Relaxed structures: ZrO2

Biaxial strain was applied to ZrO2 in the (001) plane. Positive strain is tensile. The atoms and the rest of the lattice relaxed, so that the only stress is the imposed one.

ZrO2 (P42/nmc), -2% biaxial strain in the (001) plane, relaxed in PBE (VASP):
{"group": "P4_2/nmc", "origin": 2, "cell": {"a": 3.55, "c": 5.332}, "sites": [["O", "4d", 0.25, 0.25, 0.054], ["Zr", "2b", 0.25, 0.75, 0.75]]}

ZrO2 (P42/nmc), -2% biaxial strain in the (001) plane, relaxed in vdW-DF-cx (SIESTA):
{"group": "P4_2/nmc", "origin": 2, "cell": {"a": 3.528, "c": 5.245}, "sites": [["O", "4d", 0.25, 0.25, 0.0449], ["Zr", "2b", 0.25, 0.75, 0.75]]}

ZrO2 (P42/nmc), -1% biaxial strain in the (001) plane, relaxed in PBE (VASP):
{"group": "P4_2/nmc", "origin": 2, "cell": {"a": 3.587, "c": 5.304}, "sites": [["O", "4d", 0.25, 0.25, 0.0551], ["Zr", "2b", 0.25, 0.75, 0.75]]}

ZrO2 (P42/nmc), -1% biaxial strain in the (001) plane, relaxed in vdW-DF-cx (SIESTA):
{"group": "P4_2/nmc", "origin": 2, "cell": {"a": 3.564, "c": 5.217}, "sites": [["O", "4d", 0.25, 0.25, 0.0458], ["Zr", "2b", 0.25, 0.75, 0.75]]}

ZrO2 (P42/nmc), +1% biaxial strain in the (001) plane, relaxed in PBE (VASP):
{"group": "P4_2/nmc", "origin": 2, "cell": {"a": 3.659, "c": 5.26}, "sites": [["O", "4d", 0.25, 0.25, 0.0581], ["Zr", "2b", 0.25, 0.75, 0.75]]}

ZrO2 (P42/nmc), +1% biaxial strain in the (001) plane, relaxed in vdW-DF-cx (SIESTA):
{"group": "P4_2/nmc", "origin": 2, "cell": {"a": 3.636, "c": 5.175}, "sites": [["O", "4d", 0.25, 0.25, 0.0489], ["Zr", "2b", 0.25, 0.75, 0.75]]}

ZrO2 (P42/nmc), +2% biaxial strain in the (001) plane, relaxed in PBE (VASP):
{"group": "P4_2/nmc", "origin": 2, "cell": {"a": 3.695, "c": 5.242}, "sites": [["O", "4d", 0.25, 0.25, 0.0601], ["Zr", "2b", 0.25, 0.75, 0.75]]}

ZrO2 (P42/nmc), +2% biaxial strain in the (001) plane, relaxed in vdW-DF-cx (SIESTA):
{"group": "P4_2/nmc", "origin": 2, "cell": {"a": 3.672, "c": 5.157}, "sites": [["O", "4d", 0.25, 0.25, 0.0507], ["Zr", "2b", 0.25, 0.75, 0.75]]}

ZrO2 (P42/nmc), +2% biaxial strain in the (001) plane, other dimensions held, relaxed in PBE (VASP):
{"group": "P4_2/nmc", "origin": 2, "cell": {"a": 3.695, "c": 5.28}, "sites": [["O", "4d", 0.25, 0.25, 0.0623], ["Zr", "2b", 0.25, 0.75, 0.75]]}

ZrO2 (P42/nmc), +2% biaxial strain in the (001) plane, other dimensions held, relaxed in vdW-DF-cx (SIESTA):
{"group": "P4_2/nmc", "origin": 2, "cell": {"a": 3.672, "c": 5.194}, "sites": [["O", "4d", 0.25, 0.25, 0.0527], ["Zr", "2b", 0.25, 0.75, 0.75]]}
